Tetragonal K2SCl4Br2 from first principles

This crystal was built from Cs2SCl4Br2 (I4/mmm) by replacing Cs by K.

Method
VASP relaxed the cell in HSE06, with PBE PAW potentials (S, Cl, K_sv, Br), a 450 eV cutoff, Gaussian smearing of 0.02 eV, 25% exact exchange screened at 0.2 1/Å, and energies, forces and stresses corrected to twice the k-points along each axis by r2SCAN's change. A copy was also relaxed with r2SCAN (VASP) and the machine-learned potential PET-OMat-S.

Computing times, on virtual CPUs of a shared Intel Xeon server
Method | k-points | One run
HSE06 (VASP) | 2×2×2 | not given
r2SCAN (VASP) | 5×5×5 | not given
SCAN (GPAW) | 5×5×5 | 6.4 min on 2 CPUs
DD-RSH-CAM (VASP) | 3×3×3 | not given
PET-OMat-S | n/a | under 1 s on 1 CPU
One run is the wall time to compute the 9-atom cell from scratch, at fixed geometry with those k-points, plus any analysis of its bands, orbitals and charges, which differs between methods. One run of DD-RSH-CAM (VASP) leaves out the run for its permittivity. Semilocal runs correct the energies, forces and stresses of HSE06 (VASP) for a coarse k-mesh, and a single run's time leaves them out.

The formation energy's elemental references include the Br2 molecule and the S8 molecule. The HSE06 k-mesh is coarse, which can put its gap about 0.05 eV off.

Structure
The crystal is tetragonal (I4/mmm). Its primitive cell in fractional coordinates:
a, b, c = 7.116, 7.116, 7.116 Å; α, β, γ = 120.12°, 120.12°, 89.8°
S 0 0 0
Cl 0.2289 0.2289 0.4578
Cl 0.7711 0.7711 0.5422
Cl 0.2289 0.7711 0
Cl 0.7711 0.2289 0
Br 0.2451 0.2451 0
Br 0.7549 0.7549 0
K 0.75 0.25 0.5
K 0.25 0.75 0.5

Properties
Property | Method and value
Band gap (eV) | HSE06 gives 2.46, r2SCAN gives 1.78
Formation energy (eV/atom) | HSE06 gives −0.917, r2SCAN gives −1.101, PET-OMat-S gives −1.076
Volume per atom (Å³) | HSE06 gives 28.26, r2SCAN gives 27.33, PET-OMat-S gives 29.28
Harmonic-mean electron mass (m_e) | HSE06 gives 0.492, r2SCAN gives 0.453

In HSE06 the gap is indirect; the valence edge is mainly Br p and Cl p; the conduction edge is mainly S p and Br p. HLE16 in the program VASP disagrees on the harmonic-mean electron mass, giving 0.900 m_e. The hybrid DD-RSH-CAM in the program VASP disagrees on the band gap, giving 3.33 eV.

Stability
At 0 K, HSE06 finds a vibration that is very soft or unstable.